Relaxed structures: Ba2Bi2Se5

One point defect at a time was put into Ba2Bi2Se5: Bi-on-Se antisite (next to 6 Ba); Se vacancy (next to 3 Bi); Ba vacancy. The perfect cell has 36 atoms. Its lattice was held, and the atoms relaxed.

Ba2Bi2Se5 (P-3m1), relaxed in r2SCAN+D3(BJ):
{"group": "P-3m1", "cell": {"a": 4.377, "c": 17.286}, "sites": [["Ba", "2d", "1/3", "2/3", 0.8831], ["Bi", "2c", 0, 0, 0.341], ["Se", "1a", 0, 0, 0], ["Se", "2d", "1/3", "2/3", 0.2325], ["Se", "2d", "1/3", "2/3", 0.577]]}

Ba2Bi2Se5 (P-3m1), relaxed in rVV10:
{"group": "P-3m1", "cell": {"a": 4.449, "c": 17.225}, "sites": [["Ba", "2d", "1/3", "2/3", 0.8827], ["Bi", "2c", 0, 0, 0.3438], ["Se", "1a", 0, 0, 0], ["Se", "2d", "1/3", "2/3", 0.233], ["Se", "2d", "1/3", "2/3", 0.5714]]}

A neutral Bi-on-Se antisite (next to 6 Ba) in Ba2Bi2Se5 (P-3m1), 36-atom cell, spin-polarized, relaxed in r2SCAN+D3(BJ):
{"group": "P-3m1", "cell": {"a": 8.753, "c": 17.286}, "sites": [["Ba", "2d", "1/3", "2/3", 0.8855], ["Ba", "6i", 0.1717, 0.3433, 0.124], ["Bi", "1a", 0, 0, 0], ["Bi", "2c", 0, 0, 0.3429], ["Bi", "6i", 0.0035, 0.5018, 0.655], ["Se", "2d", "1/3", "2/3", 0.2411], ["Se", "2d", "1/3", "2/3", 0.5715], ["Se", "3e", 0, 0.5, 0], ["Se", "6i", 0.1653, 0.3305, 0.4254], ["Se", "6i", 0.1693, 0.3387, 0.7644]]}

A neutral Bi-on-Se antisite (next to 6 Ba) in Ba2Bi2Se5 (P-3m1), 36-atom cell, spin-polarized, relaxed in rVV10:
{"group": "P-3m1", "cell": {"a": 8.899, "c": 17.225}, "sites": [["Ba", "2d", "1/3", "2/3", 0.8852], ["Ba", "6i", 0.1717, 0.3433, 0.1243], ["Bi", "1a", 0, 0, 0], ["Bi", "2c", 0, 0, 0.3447], ["Bi", "6i", 0.0035, 0.5017, 0.6528], ["Se", "2d", "1/3", "2/3", 0.241], ["Se", "2d", "1/3", "2/3", 0.5669], ["Se", "3e", 0, 0.5, 0], ["Se", "6i", 0.1653, 0.3307, 0.43], ["Se", "6i", 0.1692, 0.3383, 0.7645]]}

A neutral Se vacancy (next to 3 Bi) in Ba2Bi2Se5 (P-3m1), 36-atom cell, relaxed in r2SCAN+D3(BJ):
35
Lattice="8.7532 0 0 -4.3766 7.5805 0 0 0 17.2861" pbc="T T T"
Se 4.363 0.059 0.034
Se 2.178 3.793 0.017
Se 6.546 3.795 0.02
Ba -0.015 2.461 1.999
Ba -2.17 6.331 2.036
Ba 2.148 6.332 2.028
Ba 4.359 2.586 2.103
Se 2.15 1.257 4.031
Se 6.567 1.255 4.026
Se -0.008 4.952 4.044
Se 4.361 5.18 4.03
Bi 4.367 7.241 5.768
Bi 4.373 0.276 5.924
Bi -1.812 3.824 6.028
Bi 1.735 3.837 6.023
Se 4.388 2.612 7.271
Se -2.17 6.277 7.282
Se 2.134 6.282 7.281
Se 2.143 1.276 9.951
Se 6.592 1.272 9.953
Se -0.012 5.029 9.967
Se 4.364 5.057 9.985
Bi -0.012 0.019 11.386
Bi 2.173 3.792 11.392
Bi 6.56 3.792 11.394
Bi -0.009 7.577 11.375
Se -0.013 2.545 13.29
Se 4.365 2.495 13.256
Se -2.167 6.322 13.264
Se 2.145 6.325 13.265
Ba 4.364 5.037 15.245
Ba 2.173 1.265 15.274
Ba 6.556 1.266 15.277
Ba -0.013 5.072 15.299
Se 4.367 7.532 17.277

A neutral Se vacancy (next to 3 Bi) in Ba2Bi2Se5 (P-3m1), 36-atom cell, relaxed in rVV10:
35
Lattice="8.8989 0 0 -4.4494 7.7067 0 0 0 17.225" pbc="T T T"
Se 4.436 0.056 0.046
Se 2.221 3.87 0.023
Se 6.651 3.87 0.023
Se 4.436 7.675 0.003
Ba -0.013 2.531 1.998
Ba -2.216 6.442 2.047
Ba 2.19 6.443 2.047
Ba 4.436 2.626 2.098
Se 2.181 1.293 4.039
Se 6.691 1.293 4.039
Se -0.013 5.052 4.048
Se 4.436 5.242 4.047
Bi 4.436 7.411 5.794
Bi 4.436 0.175 5.968
Bi -1.895 3.83 6.033
Bi 1.864 3.832 6.032
Se 4.437 2.635 7.336
Se -2.21 6.379 7.35
Se 2.182 6.379 7.349
Se 2.18 1.303 9.816
Se 6.693 1.303 9.816
Se -0.013 5.12 9.841
Se 4.436 5.143 9.848
Bi -0.013 0.03 11.286
Bi 4.436 0 11.295
Bi 2.207 3.858 11.302
Bi 6.665 3.858 11.302
Se 4.436 2.549 13.209
Se -0.013 2.588 13.237
Se -2.207 6.438 13.211
Se 2.181 6.438 13.211
Ba 2.21 1.294 15.22
Ba 6.662 1.294 15.22
Ba 4.436 5.138 15.186
Ba -0.013 5.16 15.237

A neutral Ba vacancy in Ba2Bi2Se5 (P-3m1), 36-atom cell, relaxed in r2SCAN+D3(BJ):
{"group": "P3m1", "cell": {"a": 8.753, "c": 17.286}, "sites": [["Ba", "1c", "2/3", "1/3", 0.8811], ["Ba", "3d", 0.1646, 0.3293, 0.8882], ["Ba", "3d", 0.5016, 0.0032, 0.1135], ["Bi", "1b", "1/3", "2/3", 0.3366], ["Bi", "1b", "1/3", "2/3", 0.6603], ["Bi", "3d", 0.3295, 0.1648, 0.6575], ["Bi", "3d", 0.3354, 0.1677, 0.3413], ["Se", "1a", 0, 0, 0.4233], ["Se", "1a", 0, 0, 0.7635], ["Se", "1b", "1/3", "2/3", 0], ["Se", "1c", "2/3", "1/3", 0.2354], ["Se", "1c", "2/3", "1/3", 0.5738], ["Se", "3d", 0.0084, 0.5042, 0.7632], ["Se", "3d", 0.1645, 0.3291, 0.575], ["Se", "3d", 0.1781, 0.3562, 0.2417], ["Se", "3d", 0.342, 0.171, 0.9961], ["Se", "3d", 0.5045, 0.009, 0.4263]]}

A neutral Ba vacancy in Ba2Bi2Se5 (P-3m1), 36-atom cell, relaxed in rVV10:
{"group": "P3m1", "cell": {"a": 8.899, "c": 17.225}, "sites": [["Ba", "1c", "2/3", "1/3", 0.8804], ["Ba", "3d", 0.1647, 0.3294, 0.8882], ["Ba", "3d", 0.5014, 0.0028, 0.1145], ["Bi", "1b", "1/3", "2/3", 0.3399], ["Bi", "1b", "1/3", "2/3", 0.6562], ["Bi", "3d", 0.3297, 0.1649, 0.6559], ["Bi", "3d", 0.3342, 0.1671, 0.3429], ["Se", "1a", 0, 0, 0.4284], ["Se", "1a", 0, 0, 0.7642], ["Se", "1b", "1/3", "2/3", 0.0002], ["Se", "1c", "2/3", "1/3", 0.2349], ["Se", "1c", "2/3", "1/3", 0.57], ["Se", "3d", 0.0082, 0.5041, 0.7634], ["Se", "3d", 0.1647, 0.3294, 0.5699], ["Se", "3d", 0.1761, 0.3523, 0.2411], ["Se", "3d", 0.3418, 0.1709, 0.9965], ["Se", "3d", 0.5047, 0.0095, 0.4304]]}
